Relaxed structures from a DFT study of As on Si's site in Si2CN4 (Aea2)

They can include metastable forms and reference structures, such as a clean host or a free molecule. Learned potentials proposed many of the starting structures, and made any amorphous part.

A periodic cell (AsC12N48Si23, charge +1), relaxed in r2SCAN:
84
Lattice="10.9346 0 0 5.4673 -6.963 -7.2743 5.4673 6.963 -7.2743" pbc="T T T"
C 10.91 0.005 -14.289
C 16.398 0.003 -14.316
N 13.817 -1.21 -11.854
N 19.261 -1.194 -11.86
C 13.681 -0.014 -11.871
C 19.123 0.004 -11.891
N 18.985 1.2 -11.862
N 13.541 1.184 -11.828
Si 7.712 -4.183 -9.723
Si 13.141 -4.153 -9.708
Si 10.417 -2.808 -9.707
Si 15.857 -2.8 -9.722
Si 11.464 2.818 -9.701
Si 16.935 2.801 -9.723
Si 8.727 4.124 -9.704
Si 14.202 4.148 -9.712
C 10.93 0.004 -9.451
C 16.439 -0.022 -9.463
N 16.559 1.173 -9.463
N 10.772 -1.191 -9.399
N 16.327 -1.225 -9.395
N 11.087 1.198 -9.437
N 17.075 -3.853 -8.995
N 11.624 -3.796 -8.962
N 8.888 -3.178 -8.968
N 14.357 -3.159 -8.959
N 7.514 3.148 -8.963
N 12.984 3.179 -8.963
N 10.248 3.793 -8.96
N 15.715 3.765 -8.971
As 5.976 -4.177 -7.26
Si 11.466 -4.15 -7.284
Si 8.75 -2.806 -7.298
Si 14.167 -2.78 -7.295
Si 7.673 2.808 -7.283
Si 13.146 2.841 -7.285
Si 10.41 4.147 -7.282
Si 15.882 4.124 -7.308
N 16.289 5.791 -7.175
N 11.083 -5.764 -7
N 8.27 -1.224 -7.002
N 13.812 -1.172 -6.996
C 8.156 -0.021 -7.037
C 13.681 0.028 -7.038
N 8.024 1.175 -7.01
N 13.549 1.223 -7.016
N 10.773 5.772 -7.02
N 5.476 -5.768 -6.697
N 7.555 -3.844 -6.526
N 12.991 -3.786 -6.543
N 10.252 -3.158 -6.543
N 15.714 -3.096 -6.524
N 6.159 3.186 -6.531
N 11.632 3.18 -6.532
N 8.892 3.779 -6.541
N 14.368 3.825 -6.544
Si 13.145 -4.143 -4.864
Si 10.417 -2.812 -4.863
Si 5.994 2.833 -4.853
Si 11.468 2.817 -4.861
Si 8.731 4.132 -4.867
Si 14.198 4.158 -4.859
Si 7.692 -4.167 -4.814
Si 4.948 -2.789 -4.811
N 10.79 -1.19 -4.6
C 5.461 0.02 -4.599
C 10.939 0.005 -4.622
N 5.585 1.217 -4.586
N 11.086 1.201 -4.579
N 5.333 -1.179 -4.549
N 6.161 -3.796 -4.114
N 11.627 -3.794 -4.12
N 3.424 -3.166 -4.112
N 8.894 -3.16 -4.118
N 7.519 3.161 -4.111
N 12.996 3.151 -4.109
N 4.785 3.822 -4.113
N 10.252 3.798 -4.112
N 2.868 -1.215 -2.174
N 8.382 -1.191 -2.157
C 2.718 -0.024 -2.167
C 8.234 0.005 -2.187
N 2.552 1.171 -2.082
N 8.097 1.203 -2.148

A periodic cell (AsC12N48Si23, charge -1), relaxed in r2SCAN:
84
Lattice="10.9346 0 0 5.4673 -6.963 -7.2743 5.4673 6.963 -7.2743" pbc="T T T"
C 16.376 0.015 -14.343
C 10.936 -0.237 -13.504
N 11.07 0.762 -12.854
N 13.726 -1.19 -11.965
N 19.334 -1.187 -11.885
C 13.708 0.012 -11.861
C 19.111 0 -11.911
N 18.844 1.174 -11.871
N 13.721 1.211 -11.692
Si 7.657 -4.077 -9.761
Si 15.873 -2.714 -9.754
Si 13.169 -4.14 -9.732
Si 10.432 -2.815 -9.742
Si 11.488 2.823 -9.718
Si 16.949 2.905 -9.73
Si 8.767 4.192 -9.746
Si 14.202 4.161 -9.731
N 15.999 -1.039 -9.563
N 10.777 -1.181 -9.486
C 10.926 0.016 -9.496
C 16.325 0.117 -9.52
N 11.066 1.211 -9.418
N 16.63 1.28 -9.419
N 11.654 -3.769 -8.984
N 17.159 -3.542 -9.045
N 8.932 -3.208 -8.991
N 14.385 -3.175 -8.983
N 13.014 3.153 -8.974
N 7.535 3.254 -8.985
N 10.276 3.823 -8.985
N 15.728 3.857 -8.982
As 5.91 -4.546 -7.37
Si 11.47 -4.127 -7.31
Si 8.695 -2.873 -7.313
Si 14.236 -2.84 -7.299
Si 7.68 2.802 -7.328
Si 13.155 2.807 -7.297
Si 10.411 4.153 -7.305
Si 15.904 4.192 -7.289
N 11.065 -5.753 -7.077
N 8.256 -1.248 -7.067
C 8.167 -0.044 -7.128
N 8.076 1.162 -7.139
N 13.88 -1.208 -7.022
C 13.687 -0.019 -7.05
N 13.486 1.171 -7.014
N 5.337 5.776 -7.025
N 10.744 5.785 -7.004
N 7.54 -3.915 -6.551
N 12.988 -3.79 -6.558
N 10.246 -3.154 -6.569
N 6.164 3.124 -6.571
N 11.634 3.19 -6.564
N 8.9 3.759 -6.567
N 14.379 3.764 -6.566
N 15.731 -3.233 -6.549
Si 7.701 -4.2 -4.858
Si 13.14 -4.139 -4.875
Si 4.978 -2.868 -4.893
Si 10.394 -2.776 -4.895
Si 6.022 2.792 -4.89
Si 11.467 2.868 -4.881
Si 8.724 4.164 -4.905
Si 14.235 4.152 -4.905
N 5.319 -1.218 -4.679
N 10.737 -1.133 -4.679
C 5.495 -0.028 -4.659
C 10.894 0.062 -4.66
N 5.662 1.168 -4.582
N 11.039 1.258 -4.586
N 13.014 3.178 -4.176
N 10.256 3.873 -4.163
N 6.209 -3.763 -4.097
N 11.637 -3.706 -4.134
N 3.455 -3.204 -4.13
N 8.893 -3.142 -4.14
N 7.542 3.159 -4.139
N 4.81 3.778 -4.143
N 2.987 -1.117 -2.286
N 8.256 -1.199 -2.204
C 8.176 0.003 -2.21
C 2.695 0.053 -2.246
N 2.395 1.222 -2.158
N 8.075 1.204 -2.159

A periodic cell (AsC12N48Si23, charge -3), relaxed in r2SCAN:
84
Lattice="10.9346 0 0 5.4673 -6.963 -7.2743 5.4673 6.963 -7.2743" pbc="T T T"
C 16.376 0.04 -14.375
C 10.853 -0.446 -13.326
N 10.953 0.246 -12.368
N 19.19 -1.234 -11.876
N 13.856 -1.096 -11.911
C 19.043 -0.038 -11.894
C 13.715 0.104 -11.881
N 18.805 1.145 -11.845
N 13.66 1.307 -11.785
Si 7.731 -4.332 -9.692
Si 13.152 -4.082 -9.725
Si 10.391 -2.803 -9.735
Si 15.886 -2.827 -9.678
Si 11.468 2.835 -9.737
Si 16.908 2.838 -9.711
Si 8.718 4.124 -9.709
Si 14.194 4.19 -9.719
N 10.715 -1.163 -9.489
C 10.931 0.022 -9.505
C 16.396 0.015 -9.454
N 16.269 -1.18 -9.435
N 11.143 1.207 -9.389
N 16.518 1.219 -9.416
N 17.107 -3.855 -9.162
N 11.637 -3.737 -8.975
N 8.913 -3.218 -8.979
N 14.354 -3.143 -8.963
N 7.495 3.166 -8.957
N 12.978 3.213 -8.968
N 10.235 3.768 -8.954
N 15.703 3.82 -8.973
As 6.535 -4.998 -7.666
Si 11.484 -4.096 -7.295
Si 8.752 -2.828 -7.314
Si 14.191 -2.724 -7.269
N 13.366 -1.188 -7.285
Si 7.656 2.84 -7.279
Si 13.127 2.839 -7.287
Si 10.393 4.166 -7.296
Si 15.874 4.234 -7.295
C 13.432 0.009 -7.17
N 11.039 -5.724 -7.076
N 8.424 -1.166 -7.089
C 8.241 0.023 -7.082
N 10.777 5.804 -7.075
N 16.21 5.842 -7.132
N 8.078 1.22 -7.02
N 13.477 1.212 -7.012
N 6.142 3.186 -6.551
N 14.357 3.784 -6.556
N 7.584 -3.765 -6.541
N 12.999 -3.805 -6.542
N 10.298 -3.1 -6.55
N 15.625 -2.715 -6.504
N 11.611 3.223 -6.535
N 8.874 3.829 -6.544
Si 13.135 -4.162 -4.866
Si 7.644 -4.074 -4.888
Si 10.411 -2.773 -4.864
Si 4.899 -2.734 -4.892
Si 6.01 2.835 -4.879
Si 14.18 4.116 -4.877
Si 8.737 4.234 -4.869
Si 11.471 2.878 -4.84
N 10.839 -1.154 -4.58
C 10.918 0.051 -4.638
N 5.754 1.188 -4.646
N 10.982 1.254 -4.644
C 5.486 0.02 -4.482
N 5.241 -1.141 -4.259
N 11.609 -3.767 -4.114
N 6.144 -3.718 -4.117
N 3.417 -3.24 -4.081
N 8.875 -3.074 -4.131
N 13.006 3.129 -4.147
N 7.515 3.261 -4.125
N 4.779 3.783 -4.134
N 10.244 3.868 -4.124
N 3.078 1.103 -2.804
C 2.99 -0.062 -2.506
N 8.313 -1.156 -2.153
C 8.183 0.041 -2.219
N 8.031 1.236 -2.241
N 2.867 -1.22 -2.146

A periodic cell (AsC12N48Si23, charge -2, atomic moments summing to 0.6 μB), relaxed in r2SCAN:
84
Lattice="10.9346 0 0 5.4673 -6.963 -7.2743 5.4673 6.963 -7.2743" pbc="T T T"
C 16.381 0.042 -14.379
C 10.938 -0.426 -13.406
N 11.054 0.366 -12.524
N 19.224 -1.191 -11.898
N 13.912 -1.115 -11.894
C 19.085 0.008 -11.927
N 18.878 1.192 -11.888
C 13.754 0.081 -11.831
N 13.676 1.28 -11.692
Si 7.734 -4.193 -9.816
Si 13.166 -4.083 -9.722
Si 15.937 -2.872 -9.685
Si 10.403 -2.771 -9.735
Si 16.913 2.794 -9.73
Si 11.464 2.862 -9.741
Si 8.7 4.118 -9.7
Si 14.21 4.187 -9.737
N 10.682 -1.132 -9.479
C 16.442 -0.04 -9.483
C 10.915 0.052 -9.5
N 16.516 1.168 -9.47
N 16.372 -1.242 -9.441
N 11.136 1.234 -9.409
N 17.156 -3.919 -9.102
N 11.647 -3.708 -8.982
N 8.903 -3.211 -8.996
N 14.403 -3.172 -8.962
N 7.501 3.117 -8.959
N 12.977 3.236 -8.986
N 10.229 3.797 -8.964
N 15.713 3.779 -8.991
As 6.122 -4.865 -7.448
Si 11.482 -4.088 -7.308
Si 8.696 -2.876 -7.313
Si 14.208 -2.708 -7.285
N 13.457 -1.152 -7.329
Si 7.663 2.792 -7.275
Si 13.142 2.862 -7.313
Si 10.388 4.174 -7.302
Si 15.903 4.2 -7.319
C 13.494 0.044 -7.196
N 16.284 5.797 -7.155
N 11.084 -5.727 -7.108
N 8.288 -1.239 -7.064
C 8.176 -0.039 -7.061
N 10.742 5.811 -7.053
N 8.072 1.167 -7
N 13.51 1.244 -7.021
N 7.561 -3.902 -6.558
N 12.989 -3.75 -6.552
N 10.25 -3.137 -6.566
N 11.621 3.228 -6.563
N 14.371 3.811 -6.584
N 15.648 -2.746 -6.5
N 6.146 3.145 -6.55
N 8.882 3.795 -6.542
Si 7.651 -4.128 -4.868
Si 13.135 -4.124 -4.881
Si 10.397 -2.795 -4.884
Si 4.898 -2.718 -4.872
Si 6.014 2.845 -4.868
Si 11.48 2.855 -4.889
Si 8.756 4.208 -4.865
Si 14.216 4.179 -4.923
C 10.95 0.026 -4.675
N 11.076 1.224 -4.668
N 10.823 -1.173 -4.63
N 5.703 1.222 -4.558
C 5.454 0.044 -4.447
N 5.21 -1.123 -4.263
N 13.025 3.175 -4.201
N 11.604 -3.779 -4.129
N 6.148 -3.708 -4.124
N 3.402 -3.193 -4.082
N 8.867 -3.089 -4.15
N 7.525 3.254 -4.122
N 4.787 3.823 -4.139
N 10.267 3.812 -4.123
N 2.782 1.156 -2.44
C 2.79 -0.041 -2.294
N 8.382 -1.148 -2.176
C 8.212 0.044 -2.222
N 8.029 1.236 -2.219
N 2.813 -1.233 -2.104

A periodic cell (AsC12N48Si23, atomic moments summing to 0.7 μB), relaxed in r2SCAN:
84
Lattice="10.9346 0 0 5.4673 -6.963 -7.2743 5.4673 6.963 -7.2743" pbc="T T T"
C 16.375 0.015 -14.331
C 10.97 -0.135 -13.822
N 11.119 0.979 -13.339
N 13.713 -1.201 -11.952
N 19.353 -1.18 -11.894
C 13.686 0.002 -11.865
C 19.129 0.006 -11.912
N 18.893 1.187 -11.87
N 13.662 1.202 -11.717
Si 7.674 -4.109 -9.752
Si 15.851 -2.728 -9.75
Si 13.164 -4.151 -9.725
Si 10.43 -2.823 -9.735
Si 11.476 2.815 -9.707
Si 16.951 2.882 -9.735
Si 8.757 4.178 -9.732
Si 14.196 4.153 -9.72
N 10.78 -1.194 -9.467
N 16.052 -1.076 -9.52
C 10.926 0.003 -9.481
C 16.347 0.09 -9.508
N 11.065 1.2 -9.426
N 16.628 1.258 -9.432
N 11.647 -3.787 -8.984
N 17.147 -3.584 -9.035
N 8.926 -3.213 -8.988
N 14.373 -3.174 -8.974
N 7.527 3.235 -8.977
N 13.001 3.152 -8.969
N 10.268 3.817 -8.977
N 15.725 3.829 -8.983
As 5.941 -4.397 -7.303
Si 11.465 -4.133 -7.306
Si 8.711 -2.859 -7.317
Si 14.209 -2.825 -7.299
Si 7.69 2.794 -7.321
Si 13.149 2.811 -7.292
Si 15.891 4.12 -7.299
Si 10.409 4.155 -7.298
N 8.253 -1.25 -7.066
C 8.168 -0.046 -7.12
N 8.076 1.158 -7.122
N 11.064 -5.752 -7.049
N 13.874 -1.199 -7.009
C 13.688 -0.008 -7.04
N 13.501 1.183 -7.007
N 5.368 5.735 -7.049
N 10.744 5.784 -7.003
N 12.985 -3.791 -6.554
N 10.245 -3.154 -6.563
N 6.169 3.124 -6.564
N 11.631 3.189 -6.557
N 8.896 3.765 -6.561
N 14.373 3.781 -6.556
N 7.546 -3.894 -6.535
N 15.715 -3.201 -6.53
Si 13.14 -4.134 -4.873
Si 4.97 -2.85 -4.857
Si 10.402 -2.778 -4.889
Si 6.015 2.79 -4.881
Si 11.461 2.859 -4.878
Si 8.717 4.151 -4.896
Si 14.227 4.15 -4.886
Si 7.707 -4.184 -4.834
N 10.745 -1.14 -4.66
N 5.343 -1.219 -4.638
C 5.493 -0.025 -4.638
C 10.896 0.056 -4.647
N 5.638 1.172 -4.577
N 11.039 1.252 -4.573
N 13.003 3.175 -4.156
N 10.251 3.865 -4.154
N 6.192 -3.795 -4.1
N 11.633 -3.727 -4.133
N 3.444 -3.188 -4.122
N 8.895 -3.136 -4.13
N 7.534 3.148 -4.131
N 4.81 3.786 -4.14
N 2.971 -1.132 -2.26
N 8.291 -1.203 -2.168
C 2.686 0.036 -2.217
C 8.188 -0.003 -2.194
N 2.38 1.204 -2.111
N 8.083 1.197 -2.15

A periodic cell (AsC12N48Si23, charge -1), relaxed in r2SCAN:
84
Lattice="10.9346 0 0 5.4673 -6.963 -7.2743 5.4673 6.963 -7.2743" pbc="T T T"
C 16.369 0.051 -14.326
N 19.278 -1.147 -11.859
C 19.128 0.047 -11.914
N 18.979 1.243 -11.908
N 13.903 -1.124 -11.832
C 13.645 0.055 -11.813
N 13.393 1.232 -11.719
Si 7.718 -4.218 -9.769
Si 13.134 -4.094 -9.667
Si 10.366 -2.785 -9.689
Si 16.895 2.751 -9.694
Si 11.406 2.876 -9.703
Si 8.654 4.143 -9.657
Si 14.183 4.171 -9.686
Si 15.914 -2.915 -9.64
C 16.468 -0.099 -9.459
C 10.866 0.048 -9.463
N 16.555 1.107 -9.47
N 16.396 -1.302 -9.401
N 10.629 -1.134 -9.45
N 11.094 1.232 -9.42
N 17.119 -3.999 -9.003
N 11.614 -3.707 -8.933
N 8.862 -3.216 -8.944
N 14.383 -3.191 -8.904
N 7.463 3.129 -8.918
N 12.918 3.263 -8.948
N 15.673 3.708 -8.939
N 10.179 3.799 -8.92
N 6.815 -6.364 -7.438
N 13.409 -1.113 -7.363
Si 11.453 -4.083 -7.26
Si 8.661 -2.861 -7.273
Si 14.155 -2.654 -7.256
Si 13.09 2.887 -7.276
Si 15.868 4.088 -7.265
Si 10.343 4.191 -7.26
As 5.902 -4.611 -7.241
C 13.452 0.079 -7.196
Si 7.654 2.782 -7.238
C 6.116 6.598 -7.222
N 11.117 -5.727 -7.028
N 8.276 -1.228 -7.019
C 8.196 -0.027 -7.03
N 8.136 1.18 -6.983
N 13.474 1.274 -6.998
N 10.699 5.825 -7.022
N 5.368 5.673 -6.935
N 7.482 -3.845 -6.511
N 12.952 -3.695 -6.51
N 10.197 -3.162 -6.516
N 15.61 -2.656 -6.459
N 6.122 3.077 -6.502
N 11.578 3.241 -6.52
N 8.837 3.818 -6.495
N 14.329 3.828 -6.532
Si 11.447 2.844 -4.853
Si 14.182 4.193 -4.862
Si 7.586 -4.106 -4.822
Si 13.109 -4.089 -4.85
Si 10.359 -2.814 -4.839
Si 4.842 -2.652 -4.812
Si 5.991 2.837 -4.806
Si 8.727 4.192 -4.813
N 10.759 -1.189 -4.578
C 10.938 0.004 -4.633
N 11.12 1.195 -4.635
N 5.7 1.223 -4.469
C 5.446 0.053 -4.349
N 11.569 -3.807 -4.092
N 6.065 -3.715 -4.105
N 8.831 -3.138 -4.094
N 5.209 -1.113 -4.147
N 12.959 3.233 -4.129
N 7.495 3.255 -4.064
N 4.755 3.815 -4.095
N 10.226 3.767 -4.066
N 3.347 -3.134 -4.048
N 2.85 1.16 -2.55
C 2.808 -0.024 -2.317
C 8.219 0.036 -2.174
N 7.974 1.216 -2.174
N 2.778 -1.209 -2.073
N 8.473 -1.143 -2.119

A periodic cell (AsC12N48Si23, charge -1), relaxed in r2SCAN:
84
Lattice="10.9346 0 0 5.4673 -6.963 -7.2743 5.4673 6.963 -7.2743" pbc="T T T"
C 16.443 0.002 -14.293
N 13.511 1.272 -12.015
N 19.245 -1.24 -11.862
C 13.708 0.089 -11.918
N 13.911 -1.096 -11.773
C 19.131 -0.04 -11.848
N 18.999 1.156 -11.755
Si 13.128 -4.18 -9.716
Si 10.428 -2.825 -9.683
Si 11.49 2.818 -9.682
Si 8.764 4.139 -9.674
Si 7.696 -4.149 -9.635
Si 15.884 -2.87 -9.635
Si 16.956 2.79 -9.644
Si 14.225 4.122 -9.638
N 10.873 -1.206 -9.483
C 10.969 -0.005 -9.492
N 11.068 1.197 -9.451
C 16.428 -0.045 -9.376
N 16.615 1.149 -9.371
N 16.242 -1.237 -9.32
N 17.089 -3.871 -8.936
N 11.635 -3.8 -8.92
N 14.36 -3.271 -8.927
N 8.908 -3.134 -8.923
N 13.006 3.121 -8.911
N 7.544 3.183 -8.915
N 10.279 3.786 -8.914
N 15.733 3.753 -8.901
N 15.165 -5.957 -7.478
Si 8.8 -2.7 -7.25
As 5.986 -4.57 -7.178
Si 11.47 -4.144 -7.238
Si 14.219 -2.925 -7.249
N 8.676 -1.011 -7.162
Si 13.134 2.742 -7.232
Si 7.698 2.902 -7.223
Si 10.448 4.156 -7.238
Si 15.86 4.178 -7.23
C 15.581 6.867 -7.236
N 11.021 -5.757 -6.977
N 13.848 -1.28 -7.017
C 13.649 -0.092 -7.028
C 8.361 0.139 -7.032
N 13.44 1.098 -6.984
N 10.928 5.759 -7.001
N 8.074 1.3 -6.852
N 16.133 5.793 -6.92
N 12.983 -3.843 -6.479
N 15.721 -3.255 -6.501
N 10.31 -3.124 -6.487
N 11.62 3.135 -6.481
N 6.181 3.248 -6.502
N 14.359 3.687 -6.487
N 8.912 3.898 -6.492
N 7.564 -3.479 -6.442
Si 7.716 -4.021 -4.862
Si 4.962 -2.825 -4.855
Si 13.17 -4.187 -4.805
Si 10.461 -2.823 -4.797
Si 11.463 2.81 -4.793
Si 6.017 2.85 -4.848
Si 14.197 4.1 -4.828
Si 8.756 4.233 -4.804
C 5.471 0.018 -4.667
N 5.283 -1.174 -4.64
N 5.648 1.211 -4.646
N 10.879 -1.208 -4.504
C 10.96 -0.006 -4.541
N 11.042 1.197 -4.514
N 11.654 -3.825 -4.051
N 6.198 -3.738 -4.066
N 3.454 -3.198 -4.069
N 12.993 3.134 -4.05
N 7.515 3.26 -4.09
N 4.777 3.764 -4.074
N 10.265 3.817 -4.062
N 8.95 -3.16 -4.033
N 7.849 1.106 -2.438
C 8.114 -0.053 -2.261
N 2.941 -1.189 -2.159
N 8.336 -1.229 -2.076
C 2.8 0.007 -2.134
N 2.67 1.205 -2.049

A periodic cell (AsC12N48Si23, charge -2, atomic moments summing to 0.6 μB), relaxed in r2SCAN:
84
Lattice="10.9346 0 0 5.4673 -6.963 -7.2743 5.4673 6.963 -7.2743" pbc="T T T"
C 16.364 0.048 -14.363
C 10.788 -0.31 -13.366
N 10.75 0.614 -12.612
N 19.243 -1.233 -11.857
N 13.706 -1.146 -11.911
C 19.031 -0.045 -11.888
N 18.73 1.122 -11.851
C 13.676 0.064 -11.842
N 13.67 1.259 -11.696
Si 8.778 4.135 -9.757
Si 7.632 -4.13 -9.695
Si 13.141 -4.106 -9.739
Si 10.392 -2.812 -9.737
Si 15.862 -2.75 -9.739
Si 11.517 2.824 -9.72
Si 16.944 2.893 -9.718
Si 14.235 4.186 -9.691
N 10.756 -1.175 -9.524
C 10.952 0.015 -9.51
C 16.376 0.078 -9.479
N 16.196 -1.113 -9.45
N 11.148 1.201 -9.399
N 16.547 1.272 -9.441
N 17.037 -3.764 -9.075
N 11.629 -3.754 -8.982
N 8.899 -3.194 -8.975
N 14.328 -3.103 -9.003
N 7.539 3.214 -8.977
N 13.025 3.184 -8.95
N 10.28 3.791 -8.973
N 15.751 3.857 -8.941
As 16.463 -4.789 -7.514
Si 11.464 -4.097 -7.301
Si 8.73 -2.844 -7.272
Si 14.217 -2.844 -7.294
Si 7.688 2.83 -7.303
Si 13.144 2.816 -7.278
Si 10.411 4.175 -7.303
Si 15.908 4.204 -7.253
N 10.999 -5.714 -7.067
N 8.386 -1.168 -7.142
C 8.256 0.024 -7.119
N 10.787 5.809 -7.059
N 13.826 -1.213 -6.997
C 13.643 -0.022 -7.03
N 8.139 1.229 -7.045
N 13.449 1.17 -6.997
N 5.386 5.778 -6.997
N 12.995 -3.83 -6.56
N 15.706 -3.263 -6.585
N 10.33 -3.049 -6.564
N 6.159 3.117 -6.561
N 8.885 3.838 -6.567
N 7.659 -3.801 -6.493
N 11.627 3.217 -6.538
N 14.376 3.752 -6.538
Si 13.141 -4.179 -4.874
Si 7.743 -4.107 -4.889
Si 4.999 -2.917 -4.938
Si 10.429 -2.747 -4.871
Si 6.013 2.777 -4.886
Si 11.445 2.89 -4.852
Si 14.206 4.12 -4.872
Si 8.702 4.223 -4.896
N 5.261 -1.233 -4.731
C 5.471 -0.049 -4.687
N 10.82 -1.116 -4.596
C 10.896 0.086 -4.624
N 5.668 1.144 -4.587
N 10.958 1.29 -4.593
N 10.237 3.922 -4.164
N 6.239 -3.737 -4.088
N 11.657 -3.701 -4.116
N 3.484 -3.281 -4.133
N 8.943 -3.105 -4.081
N 12.992 3.148 -4.13
N 7.525 3.187 -4.146
N 4.79 3.752 -4.134
N 2.979 -1.18 -2.315
C 2.731 0.001 -2.258
C 8.183 0.032 -2.193
N 2.488 1.178 -2.165
N 8.034 1.228 -2.198
N 8.308 -1.166 -2.136

A periodic cell (AsC24N96Si47, charge +1), relaxed in r2SCAN:
168
Lattice="0 -13.9259 0 0 0 -14.5487 10.9346 -6.963 -7.2743" pbc="T T T"
N 10.822 -8.145 -21.706
C 10.914 -6.966 -21.563
N 10.244 -17.029 -21.062
Si 7.675 -18.061 -19.396
Si 8.737 -9.767 -19.398
Si 10.41 -16.712 -19.349
C 8.21 -6.948 -19.161
N 10.795 -15.102 -19.101
N 8.368 -8.142 -19.139
N 8.058 -5.753 -19.128
N 7.521 -10.741 -18.655
N 10.255 -10.12 -18.654
N 8.891 -17.087 -18.646
Si 8.731 -16.738 -16.962
Si 7.676 -11.106 -16.978
Si 4.945 -9.782 -16.981
Si 10.408 -9.777 -16.971
Si 6.007 -4.15 -16.976
N 8.352 -15.119 -16.695
C 8.198 -13.924 -16.731
N 8.043 -12.73 -16.708
N 5.291 -8.159 -16.693
N 10.781 -8.155 -16.7
C 5.46 -6.966 -16.734
N 5.624 -5.773 -16.711
N 7.521 -17.721 -16.226
N 10.253 -17.097 -16.226
N 6.157 -10.751 -16.229
N 3.42 -10.154 -16.229
N 8.891 -10.138 -16.228
N 4.787 -3.186 -16.226
Si 4.946 -16.752 -14.55
Si 6.005 -11.117 -14.555
Si 3.292 -9.77 -14.564
Si 8.735 -9.785 -14.551
Si 7.677 -18.08 -14.55
Si 10.411 -16.744 -14.547
As 0.513 -11.136 -14.531
Si 2.209 -4.151 -14.55
N 5.302 -15.124 -14.282
N 10.789 -15.126 -14.274
C 5.461 -13.93 -14.312
N 5.612 -12.734 -14.281
N 2.832 -8.181 -14.275
N 8.359 -8.164 -14.274
C 2.701 -6.98 -14.305
C 8.205 -6.97 -14.307
N 2.553 -5.786 -14.275
N 8.051 -5.774 -14.277
N 0.014 -12.736 -13.991
N 6.164 -17.716 -13.799
N 8.894 -17.107 -13.803
N 2.089 -10.792 -13.788
N 7.516 -10.758 -13.805
N 4.782 -10.141 -13.803
N 10.252 -10.146 -13.806
N 0.696 -3.769 -13.799
N 3.431 -3.195 -13.801
Si 8.734 -16.749 -12.131
Si 2.221 -11.129 -12.075
Si 7.671 -11.118 -12.129
Si 4.946 -9.781 -12.124
Si 10.409 -9.795 -12.132
Si 0.537 -4.125 -12.12
Si 6.007 -4.149 -12.125
Si 3.278 -2.833 -12.125
N 2.893 -15.132 -11.868
C 2.745 -13.94 -11.873
C 8.21 -13.933 -11.882
N 8.05 -12.74 -11.857
N 5.315 -8.16 -11.861
C 5.475 -6.965 -11.886
C 0.004 -6.941 -11.871
N 5.634 -5.772 -11.851
N 0.15 -5.748 -11.861
N 8.374 -15.128 -11.84
N 2.591 -12.743 -11.826
N 10.79 -8.173 -11.849
N 7.524 -17.721 -11.375
N 10.254 -17.113 -11.381
N 0.69 -10.75 -11.378
N 6.155 -10.757 -11.379
N 3.426 -10.134 -11.375
N 8.89 -10.147 -11.386
N 2.054 -3.788 -11.377
N 4.791 -3.18 -11.375
Si 7.673 -18.085 -9.702
Si 4.947 -16.746 -9.698
Si 10.385 -16.734 -9.723
Si 0.532 -11.11 -9.691
Si 6 -11.111 -9.7
Si 3.269 -9.774 -9.693
Si 8.736 -9.791 -9.714
Si 2.209 -4.144 -9.699
C 0.001 -13.924 -9.457
C 5.482 -13.93 -9.456
C 2.739 -6.961 -9.459
C 8.232 -6.967 -9.461
N 10.841 -15.154 -9.4
N 5.329 -15.125 -9.428
N 0.156 -12.729 -9.431
N 5.638 -12.735 -9.422
N 2.893 -8.156 -9.428
N 8.392 -8.16 -9.434
N 2.583 -5.767 -9.432
N 8.087 -5.769 -9.418
N 2.051 -10.751 -8.954
N 7.514 -10.74 -8.954
N 10.249 -10.177 -8.965
N 4.784 -10.14 -8.952
N 0.692 -3.788 -8.956
N 3.43 -3.177 -8.953
N 6.165 -17.72 -8.949
N 8.896 -17.104 -8.945
Si 8.699 -16.707 -7.287
Si 2.209 -11.116 -7.278
Si 7.673 -11.08 -7.278
Si 4.937 -9.779 -7.275
Si 10.409 -9.812 -7.303
Si 0.536 -4.151 -7.28
Si 6.003 -4.149 -7.272
Si 3.271 -2.82 -7.277
N 2.896 -15.125 -7.004
N 8.359 -15.092 -7.005
C 2.74 -13.931 -7.037
C 8.213 -13.894 -7.035
N 2.584 -12.736 -7.008
N 8.073 -12.7 -7.003
N 5.311 -8.157 -7.003
C 0.009 -6.968 -7.035
C 5.476 -6.964 -7.03
N 0.165 -5.774 -7.008
N 5.643 -5.771 -6.995
N 7.524 -17.701 -6.527
N 0.692 -10.76 -6.528
N 6.161 -10.742 -6.527
N 3.423 -10.144 -6.526
N 8.899 -10.107 -6.535
N 2.054 -3.793 -6.534
N 4.788 -3.178 -6.528
Si 4.941 -16.744 -4.852
Si 0.534 -11.129 -4.858
Si 6.005 -11.108 -4.853
Si 3.266 -9.786 -4.852
Si 2.209 -4.159 -4.861
N 5.309 -15.119 -4.581
C 5.47 -13.925 -4.615
N 0.16 -12.746 -4.569
N 5.63 -12.731 -4.586
N 2.873 -8.174 -4.571
C 2.729 -6.977 -4.611
N 2.582 -5.782 -4.586
C 0.007 -0.016 -4.606
N 6.162 -17.709 -4.102
N 2.052 -10.775 -4.099
N 4.782 -10.143 -4.103
N 0.692 -3.806 -4.11
N 3.426 -3.192 -4.106
Si 2.245 -11.152 -2.443
Si 0.543 -4.167 -2.44
Si 3.275 -2.847 -2.431
N 2.889 -15.145 -2.163
C 2.731 -13.956 -2.164
C 0.038 -6.99 -2.18
N 0.18 -5.798 -2.163
N 2.558 -12.761 -2.086
N 0.677 -10.805 -1.716
N 2.052 -3.806 -1.679
